Crystal record: TiCrAlC (P-3m1)

The starting structure is that of TiTaAlC (P-3m1), with Ta replaced by Cr.

PBE: plane-wave DFT (Quantum ESPRESSO), gave the structure
MACE-MPA-0: machine-learned potential, relaxed for itself

Computing times, on virtual CPUs of a shared server
Method | k-points | One run
PBE (Quantum ESPRESSO) | 15×15×3 | 2.2 min on 6 CPUs
r2SCAN (VASP) | 15×15×3 | not given
MACE-MPA-0 | n/a | under 1 s on 1 CPU
One run is the wall time to compute the 8-atom cell from scratch, at fixed geometry with those k-points, plus any analysis of its bands, orbitals and charges, which differs between methods.

The density of states is a broadened average over interpolated bands, and can be 20% or more from the value at the Fermi level itself. The properties listed below are for a state with no moment on Cr. The formation energy's elemental references include diamond-cubic C.

The crystal is trigonal (P-3m1). Its primitive cell in fractional coordinates:
a, b, c = 2.962, 2.962, 13.121 Å; α, β, γ = 90°, 90°, 120°
C 0 0 0.5
C 0 0 0
Al 0.3333 0.6667 0.7339
Al 0.6667 0.3333 0.2661
Ti 0.6667 0.3333 0.9101
Ti 0.3333 0.6667 0.0899
Cr 0.3333 0.6667 0.4224
Cr 0.6667 0.3333 0.5776

Formation energy (eV/atom): PBE gives −0.469, MACE-MPA-0 gives −0.479
Volume per atom (Å³): PBE gives 12.46, MACE-MPA-0 gives 12.44
Bulk modulus (GPa): MACE-MPA-0 gives 184
Density of states at E_F (states/eV per atom): PBE gives 0.48

It has no band gap in PBE, and the states at the Fermi level are mainly Cr d and Ti d.

At 0 K, MACE-MPA-0 finds no imaginary vibration in a supercell of 32 atoms.